W2Ta2Si3Ge (Pmm2)

W2Ta2Si3Ge was modelled from W2Ti2Si3Ge (Pm; itself made from TiSi by substitution) by replacing Ti by Ta.

GPAW relaxed the cell in PBEsol, with GPAW's PBE PAW data sets, plane waves to 550 eV, Gaussian smearing of 0.1 eV. A copy was also relaxed with the machine-learned potential PET-OMAD-S, MS2 (VASP) and BLYP (VASP).

Computing times, on virtual CPUs of a shared server
Method | k-points | One run
PBEsol (GPAW) | 8×12×5 | 3.3 min on 4 CPUs
BLYP (VASP) | 8×12×5 | not given
MS2 (VASP) | 8×12×5 | not given
PET-OMAD-S | n/a | under 1 s on 1 CPU
One run is the wall time to compute the 8-atom cell from scratch, at fixed geometry with those k-points, plus any analysis of its bands, orbitals and charges, which differs between methods.

The density of states is a broadened average over interpolated bands, and can be 20% or more from the value at the Fermi level itself.

Property | Method and value
Formation energy (eV/atom) | PBEsol gives −0.175, PET-OMAD-S gives −0.192, MS2 gives −0.035, BLYP gives 0.070
Volume per atom (Å³) | PBEsol gives 15.28, PET-OMAD-S gives 15.32, MS2 gives 15.19, BLYP gives 16.72
Bulk modulus (GPa) | PET-OMAD-S gives 191
Density of states at E_F (states/eV per atom) | PBEsol gives 0.53, MS2 gives 0.52, BLYP gives 0.53

It has no band gap in PBEsol, and the states at the Fermi level are mainly W d and Ta d.

At 0 K, PET-OMAD-S finds no imaginary vibration in a supercell of 64 atoms.

The crystal is orthorhombic (Pmm2). Its primitive cell in extended XYZ format, in Å:
8
Lattice="0 5.2419 0 3.0197 0 0 0 0 -7.7246" pbc="T T T"
Si 0 2.081 -1.931
Si 0 1.869 -5.793
Si 1.51 4.315 -1.931
Ta 0 0.201 -3.711
Ta 0 0.201 -0.151
Ge 1.51 4.617 -5.793
W 1.51 2.778 -3.952
W 1.51 2.778 -7.635